Crystal record: Cs2ZrI5Cl (I4mm)

This crystal was built from Cs2ZrI6 (Fm-3m) by replacing 16.7% of the I by Cl in an ordered pattern.

Method
VASP relaxed the cell in PBEsol, with PBE PAW potentials (Cl, Zr_sv, I, Cs_sv), a 450 eV cutoff, Gaussian smearing of 0.02 eV. That geometry also served for G0W0@HSE06 (VASP). A copy was also relaxed with the machine-learned potential PET-MAD-S 1.6.

Computing times, on virtual CPUs of a shared AMD EPYC server
Method | k-points | One run
PBEsol (VASP) | 4×4×4 | not given
MS2 (GPAW) | 4×4×4 | 8.1 min on 4 CPUs
G0W0@HSE06 (VASP) | 2×2×2 | not given
evGW0@PBEsol (VASP) | 2×2×2 | not given
PET-MAD-S 1.6 | n/a | under 1 s on 1 CPU
One run is the wall time to compute the 9-atom cell from scratch, at fixed geometry with those k-points, plus any analysis of its bands, orbitals and charges, which differs between methods.

The G0W0@HSE06 gap is rough, as its basis and k-mesh aren't fully converged. Spin-orbit coupling is left out of the properties listed below, though the crystal holds I. The formation energy's elemental references include the I2 molecule.

Structure
The crystal is tetragonal, I4mm (No. 107), with a = 8.148 Å, c = 11.251 Å. Its sites are Zr 2a (0, 0, 0.0082); Cl 2a (0, 0, 0.2232); I 2a (0, 0, 0.7539), 8c (0.248, 0.248, 0.0024); Cs 4b (0, 1/2, 0.2527).

Properties
Property | Method and value
Band gap (eV) | PBEsol gives 1.61, G0W0@HSE06 gives 3.53
Formation energy (eV/atom) | PBEsol gives −1.564, PET-MAD-S 1.6 gives −1.750
Volume per atom (Å³) | PBEsol gives 41.49, PET-MAD-S 1.6 gives 43.45
Harmonic-mean hole mass (m_e) | PBEsol gives 0.67
Long-wavelength refractive index | PBEsol gives 2.10

In PBEsol the gap is nearly direct; the valence edge is mainly I p; the conduction edge is mainly Zr d. The self-consistent evGW0@PBEsol in the program VASP gives a band gap of 3.69 eV.

Stability
At 0 K, PBEsol finds a vibration that is very soft or unstable. Its PBEsol energy of mixing from Cs2ZrI6 and Cs2ZrCl6 in the Fm-3m structure is +8 meV/atom.